Ga5AlN4As2 (Cm)

Ga5AlN4As2 was derived from Ga5AlP4As2 (Cm; itself made from GaP by substitution) by replacing P by N.

Method
Structure relaxed by r2SCAN in the program VASP. Relaxed separately: PBEsol (VASP) and the machine-learned potential PET-OMat-S.

Computing times, on virtual CPUs of a shared Intel Xeon server
Method | k-points | One run
r2SCAN (VASP) | 9×5×9 | 4.1 min on 8 CPUs
PBEsol (VASP) | 9×5×9 | 2.6 min on 6 CPUs
HSE06 (VASP) | 5×3×5 | 18 min on 16 CPUs
PET-OMat-S | n/a | under 1 s on 1 CPU
One run is the wall time to compute the 12-atom cell from scratch, at fixed geometry with those k-points, plus any analysis of its bands, orbitals and charges, which differs between methods.

The density of states is a broadened average over interpolated bands, and can be 20% or more from the value at the Fermi level itself.

Structure
data_Ga5AlN4As2
_symmetry_space_group_name_H-M 'Cm'
_symmetry_Int_Tables_number 8
_cell_length_a 14.654
_cell_length_b 3.433
_cell_length_c 7.031
_cell_angle_alpha 90
_cell_angle_beta 102.87
_cell_angle_gamma 90
loop_
_atom_site_label
_atom_site_fract_x
_atom_site_fract_y
_atom_site_fract_z
Al1 0.008 0 0.5516
N1 0.5899 0 0.018
N2 0.2484 0 0.854
N3 0.9246 0 0.7229
N4 0.5736 0 0.5685
Ga1 0.0175 0 0.9752
Ga2 0.671 0 0.8221
Ga3 0.3474 0 0.6977
Ga4 0.632 0 0.3229
Ga5 0.3183 0 0.1224
As1 0.2417 0 0.3813
As2 0.9276 0 0.2134

Stability
At 0 K, PET-OMat-S finds no imaginary vibration in a supercell of 48 atoms.

Properties
Formation energy (eV/atom): r2SCAN gives −0.458, PBEsol gives −0.386, PET-OMat-S gives −0.331
Volume per atom (Å³): r2SCAN gives 14.37, PBEsol gives 14.27, PET-OMat-S gives 14.74
Bulk modulus (GPa): PET-OMat-S gives 110
Density of states within 0.4 eV of E_F (states/eV per atom): r2SCAN gives 0.04, PBEsol gives 0.11

It has no band gap in r2SCAN. Local-orbital LDA in the program SIESTA disagrees on the formation energy, giving −0.630 eV/atom.